Relaxed structures: FeCo5

Films of FeCo5 with (11-20) faces were cut to different thicknesses. Each has the bulk's composition, and bare surfaces. The in-plane lattice was held at the bulk's, and all atoms relaxed.

The (11-20) surface of FeCo5 (P-6m2), 3.7 Å film, spin-polarized, relaxed in PBEsol:
18
Lattice="12.0482 0 0 0 4.2513 0 0 0 15.4547" pbc="T T F"
Fe 0 2.197 6.508
Co 2.021 0.727 6.577
Co 10.027 0.727 6.577
Co 6.024 0.752 6.585
Co 4.014 2.051 6.577
Co 8.034 2.051 6.577
Fe 0 0.142 7.727
Co 2.04 2.797 7.727
Co 6.024 2.839 7.727
Co 10.008 2.797 7.727
Co 4.025 4.213 7.727
Co 8.023 4.213 7.727
Co 2.021 0.727 8.878
Co 10.027 0.727 8.878
Co 6.024 0.752 8.87
Co 4.014 2.051 8.878
Co 8.034 2.051 8.878
Fe 0 2.197 8.947

The (11-20) surface of FeCo5 (P-6m2), 4.9 Å film, spin-polarized, relaxed in PBEsol:
24
Lattice="12.0482 0 0 0 4.2513 0 0 0 16.682" pbc="T T F"
Fe 0 2.188 6.497
Co 2.025 0.718 6.6
Co 10.023 0.718 6.6
Co 6.024 0.755 6.628
Co 4.018 2.056 6.618
Co 8.031 2.056 6.618
Fe 0 0.123 7.683
Co 2.021 2.807 7.664
Co 6.024 2.847 7.679
Co 10.027 2.807 7.664
Co 4.017 4.216 7.686
Co 8.032 4.216 7.686
Co 2.021 0.682 9.018
Co 6.024 0.721 9.003
Co 10.027 0.682 9.018
Co 4.017 2.09 8.996
Co 8.032 2.09 8.996
Fe 0 2.248 8.999
Co 2.025 2.844 10.083
Co 10.023 2.844 10.083
Co 6.024 2.88 10.054
Co 4.018 4.182 10.064
Co 8.031 4.182 10.064
Fe 0 0.063 10.185

The (11-20) surface of FeCo5 (P-6m2), 6.1 Å film, spin-polarized, relaxed in PBEsol:
30
Lattice="12.0482 0 0 0 4.2513 0 0 0 17.9094" pbc="T T F"
Fe 0 2.184 6.481
Co 2.028 0.719 6.575
Co 6.024 0.721 6.586
Co 10.02 0.719 6.575
Co 4.032 2.081 6.584
Co 8.016 2.081 6.584
Fe 0 0.11 7.665
Co 2.044 2.804 7.669
Co 6.024 2.827 7.689
Co 10.004 2.804 7.669
Co 4.024 4.233 7.692
Co 8.024 4.233 7.692
Co 2.04 0.684 8.955
Co 6.024 0.69 8.955
Co 10.008 0.684 8.955
Co 4.022 2.11 8.955
Co 8.026 2.11 8.955
Fe 0 2.21 8.955
Fe 0 0.11 10.244
Co 2.044 2.804 10.24
Co 6.024 2.827 10.221
Co 10.004 2.804 10.24
Co 4.024 4.233 10.217
Co 8.024 4.233 10.217
Co 2.028 0.719 11.334
Co 6.024 0.721 11.323
Co 10.02 0.719 11.334
Co 4.032 2.081 11.326
Co 8.016 2.081 11.326
Fe 0 2.184 11.429

The (11-20) surface of FeCo5 (P-6m2), 7.4 Å film, spin-polarized, relaxed in PBEsol:
36
Lattice="12.0482 0 0 0 4.2513 0 0 0 19.1367" pbc="T T F"
Fe 0 2.174 6.489
Co 2.025 0.713 6.588
Co 6.024 0.725 6.599
Co 10.024 0.713 6.588
Co 4.025 2.079 6.596
Co 8.023 2.079 6.596
Fe 0 0.1 7.668
Co 2.044 2.802 7.658
Co 6.024 2.823 7.678
Co 10.004 2.802 7.658
Co 4.028 4.241 7.686
Co 8.02 4.241 7.686
Fe 0 2.206 8.944
Co 2.05 0.697 8.96
Co 6.024 0.697 8.958
Co 9.998 0.697 8.96
Co 4.03 2.111 8.958
Co 8.019 2.111 8.958
Fe 0 0.08 10.193
Co 2.05 2.822 10.177
Co 6.024 2.823 10.179
Co 9.998 2.822 10.177
Co 4.03 4.237 10.179
Co 8.019 4.237 10.179
Co 2.044 0.676 11.479
Co 6.024 0.697 11.459
Co 10.004 0.676 11.479
Co 4.028 2.116 11.451
Co 8.02 2.116 11.451
Fe 0 2.225 11.468
Co 2.025 2.839 12.548
Co 10.024 2.839 12.548
Co 6.024 2.85 12.538
Co 4.025 4.204 12.541
Co 8.023 4.204 12.541
Fe 0 0.049 12.648
